Relaxed structures: CoAu5Ga2Bi2

In CoAu5Ga2Bi2, every Co atom was replaced by Ni, Cu, Pd or Ag. Each began in the structure of CoAu5Ga2Bi2, and the atoms and the lattice relaxed within its symmetry.

CoAu5Ga2Bi2 (P3m1), relaxed in PBEsol (GPAW):
{"group": "P3m1", "cell": {"a": 4.341, "c": 12.567}, "sites": [["Au", "1a", 0, 0, 0.4003], ["Au", "1b", "1/3", "2/3", 0.5066], ["Au", "1b", "1/3", "2/3", 0.973], ["Au", "1c", "2/3", "1/3", 0.0758], ["Au", "1c", "2/3", "1/3", 0.6045], ["Bi", "1a", 0, 0, 0.1711], ["Bi", "1c", "2/3", "1/3", 0.8339], ["Co", "1a", 0, 0, 0.8791], ["Ga", "1a", 0, 0, 0.6761], ["Ga", "1c", "2/3", "1/3", 0.3797]]}
